Relaxed structures: Ti2CrCoPt2Al2

In Ti2CrCoPt2Al2, one Pt atom in 8 (site 1 of 2) was replaced by Mn or Cu. All runs used one cell of 32 atoms, in which the atoms and the lattice relaxed.

Ti2CrCoPt2Al2 (P-4m2), spin-polarized, relaxed in r2SCAN (doubtful):
{"group": "P-4m2", "cell": {"a": 4.276, "c": 6.102}, "sites": [["Al", "2g", 0, 0.5, 0.7475], ["Co", "1c", 0.5, 0.5, 0.5], ["Cr", "1a", 0, 0, 0], ["Pt", "1b", 0.5, 0.5, 0], ["Pt", "1d", 0, 0, 0.5], ["Ti", "2g", 0, 0.5, 0.2475]]}

Mn substituting for Pt (site 1 of 2) in Ti2CrCoPt2Al2 (P-4m2), 1 in 8, spin-polarized, relaxed in r2SCAN:
{"group": "I-4m2", "cell": {"a": 8.525, "c": 12.189}, "sites": [["Al", "8i", 0, 0.2472, 0.1246], ["Al", "8i", 0, 0.2507, 0.6256], ["Co", "2c", 0, 0.5, 0.25], ["Co", "2d", 0, 0.5, 0.75], ["Co", "4e", 0, 0, 0.2495], ["Cr", "8g", 0.2468, 0.2468, 0], ["Mn", "2a", 0, 0, 0], ["Pt", "2b", 0, 0, 0.5], ["Pt", "4f", 0, 0.5, 0.5001], ["Pt", "8h", 0.2497, 0.2503, 0.25], ["Ti", "8i", 0, 0.2472, 0.8775], ["Ti", "8i", 0, 0.2508, 0.3767]]}

Mn substituting for Pt (site 1 of 2) in Ti2CrCoPt2Al2 (P-4m2), 1 in 8, spin-polarized, relaxed in PBEsol (doubtful):
{"group": "I-4m2", "cell": {"a": 8.489, "c": 11.966}, "sites": [["Al", "8i", 0, 0.2435, 0.8772], ["Al", "8i", 0, 0.2524, 0.3726], ["Co", "2c", 0, 0.5, 0.25], ["Co", "2d", 0, 0.5, 0.75], ["Co", "4e", 0, 0, 0.2503], ["Cr", "8g", 0.2491, 0.2491, 0.5], ["Mn", "2a", 0, 0, 0], ["Pt", "2b", 0, 0, 0.5], ["Pt", "4f", 0, 0.5, 0.5], ["Pt", "8h", 0.2499, 0.2501, 0.75], ["Ti", "8i", 0, 0.2398, 0.1186], ["Ti", "8i", 0, 0.2506, 0.6241]]}

Cu substituting for Pt (site 1 of 2) in Ti2CrCoPt2Al2 (P-4m2), 1 in 8, spin-polarized, relaxed in r2SCAN (doubtful):
{"group": "I-4m2", "cell": {"a": 8.535, "c": 12.194}, "sites": [["Al", "8i", 0, 0.2441, 0.1246], ["Al", "8i", 0, 0.25, 0.6259], ["Co", "2c", 0, 0.5, 0.25], ["Co", "2d", 0, 0.5, 0.75], ["Co", "4e", 0, 0, 0.2512], ["Cr", "8g", 0.2493, 0.2493, 0], ["Cu", "2a", 0, 0, 0], ["Pt", "2b", 0, 0, 0.5], ["Pt", "4f", 0, 0.5, 0.0005], ["Pt", "8h", 0.2496, 0.2504, 0.25], ["Ti", "8i", 0, 0.2477, 0.8763], ["Ti", "8i", 0, 0.2503, 0.3759]]}

Cu substituting for Pt (site 1 of 2) in Ti2CrCoPt2Al2 (P-4m2), 1 in 8, spin-polarized, relaxed in PBEsol:
{"group": "I-4m2", "cell": {"a": 8.446, "c": 12.137}, "sites": [["Al", "8i", 0, 0.2436, 0.1241], ["Al", "8i", 0, 0.2503, 0.6252], ["Co", "2c", 0, 0.5, 0.25], ["Co", "2d", 0, 0.5, 0.75], ["Co", "4e", 0, 0, 0.2541], ["Cr", "8g", 0.2486, 0.2486, 0], ["Cu", "2a", 0, 0, 0], ["Pt", "2b", 0, 0, 0.5], ["Pt", "4f", 0, 0.5, 0.5004], ["Pt", "8h", 0.2497, 0.2503, 0.25], ["Ti", "8i", 0, 0.2467, 0.8768], ["Ti", "8i", 0, 0.2511, 0.3772]]}
